Sc4NiPt2Co (R-3m)

Sc4NiPt2Co was derived from Sc4RhPt2Pd (R-3m) by replacing Rh by Ni, then replacing Pd by Co.

Structure relaxed by r2SCAN in the program VASP. Relaxed separately: PBEsol (VASP) and the machine-learned potential PET-OMat-S.

Computing times, on virtual CPUs of a shared Intel Xeon server
Method | k-points | One run
r2SCAN (VASP) | 10×10×10 | not given
r2SCAN (GPAW) | 10×10×10 | 40 min on 8 CPUs
PBEsol (VASP) | 10×10×10 | not given
PET-OMat-S | n/a | under 1 s on 1 CPU
One run is the wall time to compute the 8-atom cell from scratch, at fixed geometry with those k-points, plus any analysis of its bands, orbitals and charges, which differs between methods.

The properties listed below are for a state with no moment on Co or Ni. The density of states is a broadened average over interpolated bands, and can be 20% or more from the value at the Fermi level itself. The k-mesh alone can make changes of about 3% in the density of states, so its trend here is hardly resolved.

The crystal is trigonal, R-3m (No. 166, hexagonal axes), with a = 4.548 Å, c = 22.281 Å. Its sites are Sc 6c (0, 0, 0.1256), 6c (0, 0, 0.3757); Ni 3a (0, 0, 0); Co 3b (0, 0, 1/2); Pt 6c (0, 0, 0.2497).

Property | r2SCAN | PBEsol | PET-OMat-S
Formation energy (eV/atom) | −0.853 | −0.827 | −0.829
Volume per atom (Å³) | 16.63 | 16.21 | 16.87
Bulk modulus (GPa) | n/a | n/a | 122
Density of states at E_F (states/eV per atom) | 0.61 | 0.63 | n/a

It has no band gap in r2SCAN.

At 0 K, PET-OMat-S finds no imaginary vibration in a supercell of 64 atoms.